Crystal record: B4P2NSb (P-4m2)

This crystal was modelled from B4P2AsSb (P-4m2; itself made from BP by substitution) by replacing As by N.

How was it computed?
We optimised the atoms and lattice with plane-wave r2SCAN in our DFT code, keeping the symmetry. We then ran RPA@r2SCAN (VASP) on the result.

Computing times, on virtual CPUs of a shared AMD EPYC server
Method | k-points | One run
r2SCAN (our DFT code) | 11×11×4 | 42 s on 1 CPU
TPSS (VASP) | 11×11×4 | not given
MS0 (VASP) | 11×11×4 | not given
HSE06 (our DFT code) | 10×10×4 | 42 s on 4 CPUs
HISS (our DFT code) | 10×10×4 | 44 s on 4 CPUs
RPA@r2SCAN (VASP) | n/a | not given
One run is the wall time to compute the 8-atom cell from scratch, at fixed geometry with those k-points, plus any analysis of its bands, orbitals and charges, which differs between methods. The RPA's time for a cell covers about twenty starts of its program, on the primitive cell and several k-meshes, which count as one run.

A machine-learned potential finds that this structure, once disturbed, distorts and gains at least 118 meV per atom. The formation energy's elemental references include orthorhombic P. The RPA's numerical error is about 5 meV per atom in a crystal with a clear gap and 15 in one without, or at times three times that, so it doesn't resolve smaller differences. The density of states is a broadened average over interpolated bands, and can be 20% or more from the value at the Fermi level itself.

What does the calculation predict?
Formation energy (eV/atom): r2SCAN gives 0.062, RPA@r2SCAN gives 0.021
Volume per atom (Å³): r2SCAN gives 11.57
Density of states at E_F (states/eV per atom): r2SCAN gives 0.04
Highest phonon at Γ (cm⁻¹): r2SCAN gives 838

It has no band gap in r2SCAN, and the states at the Fermi level are mainly B p and Sb p. The tight-binding model GFN1-xTB disagrees on the band gap, giving 1.21 eV.

What is known of its stability?
At 0 K, r2SCAN finds it unstable, with imaginary vibration at the zone centre (down to 278i cm⁻¹). In r2SCAN it is unstable against its elements.

Where are the atoms?
data_B4P2NSb
_symmetry_space_group_name_H-M 'P-4m2'
_symmetry_Int_Tables_number 115
_cell_length_a 3.2
_cell_length_b 3.2
_cell_length_c 9.035
_cell_angle_alpha 90
_cell_angle_beta 90
_cell_angle_gamma 90
loop_
_atom_site_label
_atom_site_fract_x
_atom_site_fract_y
_atom_site_fract_z
B1 0 0.5 0.094
B2 0.5 0 0.3381
P1 0.5 0.5 0.2187
N1 0 0 0
Sb1 0 0 0.5